Relaxed structures: RuIr

Films of RuIr with (10-11) faces were cut to different thicknesses. Each has the bulk's composition, and bare surfaces. Indices refer to the conventional cell of the ordered crystal (R-3m). On the cubic axes of the simpler crystal in which Ru and Ir aren't told apart, (10-11) is of the type {533}. The in-plane lattice was held at the bulk's, and all atoms relaxed.

RuIr (R-3m), relaxed in PBE (VASP):
{"group": "R-3m", "cell": {"a": 2.715, "c": 26.616}, "sites": [["Ir", "6c", 0, 0, 0.1237], ["Ru", "6c", 0, 0, 0.374]]}

The (10-11) surface of RuIr (R-3m), 4.7 Å film, relaxed in PBE (VASP):
8
Lattice="2.7153 0 0 -1.3576 8.9065 0 0 0 17.1053" pbc="T T F"
Ir 0 3.208 6.717
Ru 1.358 1.043 7.227
Ru 1.358 7.714 7.727
Ir 0 5.437 8.12
Ir 1.358 3.055 8.985
Ru 0 0.779 9.378
Ru 0 7.449 9.878
Ir 1.358 5.284 10.388

The (10-11) surface of RuIr (R-3m), 7.0 Å film, relaxed in PBE (VASP):
12
Lattice="2.7153 0 0 -1.3576 8.9065 0 0 0 19.4477" pbc="T T F"
Ir 0 3.193 6.666
Ru 1.358 1.037 7.193
Ru 1.358 7.658 7.772
Ir 0 5.427 8.196
Ir 1.358 3.087 8.916
Ru 0 0.765 9.425
Ru 0 7.52 10.023
Ir 1.358 5.199 10.532
Ir 0 2.859 11.251
Ru 1.358 0.627 11.676
Ru 1.358 7.249 12.255
Ir 0 5.093 12.782

The (10-11) surface of RuIr (R-3m), 9.4 Å film, relaxed in PBE (VASP):
16
Lattice="2.7153 0 0 -1.3576 8.9065 0 0 0 21.79" pbc="T T F"
Ir 0 3.216 6.631
Ru 1.358 1.05 7.189
Ru 1.358 7.673 7.775
Ir 0 5.418 8.206
Ir 1.358 3.089 8.894
Ru 0 0.761 9.41
Ru 0 7.485 10.002
Ir 1.358 5.206 10.583
Ir 0 2.872 11.207
Ru 1.358 0.594 11.788
Ru 1.358 7.318 12.38
Ir 0 4.989 12.896
Ir 1.358 2.661 13.584
Ru 0 0.406 14.015
Ru 0 7.028 14.601
Ir 1.358 4.862 15.159
